Tetragonal MgZn4Te4Se from first principles

MgZn4Te4Se was derived from MgZn4O5 (I-4; itself made from ZnO by substitution) by replacing O by Se, then replacing 80% of the Se by Te in an ordered pattern.

How was it computed?
r2SCAN: meta-GGA DFT (our DFT code), gave the structure
HSE06: hybrid DFT (our DFT code), at the r2SCAN geometry
PBEsol: plane-wave DFT (our DFT code), relaxed for itself

Computing times, on virtual CPUs of a shared AMD EPYC server
Method | k-points | One run
r2SCAN (our DFT code) | 5×5×5 | 1.8 min on 1 CPU
PBEsol (our DFT code) | 5×5×5 | 63 s on 1 CPU
GLLB-SC (GPAW) | 5×5×5 | not given
HSE06 (our DFT code) | 3×3×3 | 57 s on 2 CPUs
One run is the wall time to compute the 10-atom cell from scratch, at fixed geometry with those k-points, plus any analysis of its bands, orbitals and charges, which differs between methods.

Spin-orbit coupling is left out of the properties listed below, though the crystal holds Te.

What does the calculation predict?
Band gap (eV): r2SCAN gives 1.94, HSE06 gives 2.36, PBEsol gives 1.36
Formation energy (eV/atom): r2SCAN gives −0.697, PBEsol gives −0.519
Volume per atom (Å³): r2SCAN gives 28.27, PBEsol gives 27.69
Mean static permittivity: r2SCAN gives 9.8, PBEsol gives 10.7
Harmonic-mean electron mass (m_e): r2SCAN gives 0.133

In r2SCAN the gap is direct; the valence edge is mainly Te p; the conduction edge is mainly Zn s and Te s.

What is known of its stability?
At 0 K, r2SCAN finds no imaginary vibration at the zone centre. Its r2SCAN energy of mixing from MgZn4Se5 and MgZn4Te5 in the I-4 structure is +20 meV/atom.

Where are the atoms?
data_MgZn4Te4Se
_symmetry_space_group_name_H-M 'I-4'
_symmetry_Int_Tables_number 82
_cell_length_a 9.63
_cell_length_b 9.63
_cell_length_c 6.096
_cell_angle_alpha 90
_cell_angle_beta 90
_cell_angle_gamma 90
loop_
_atom_site_label
_atom_site_fract_x
_atom_site_fract_y
_atom_site_fract_z
Te1 0.21 0.1048 0.2381
Se1 0 0.5 0.25
Mg1 0 0 0.5
Zn1 0.0951 0.3115 0.0145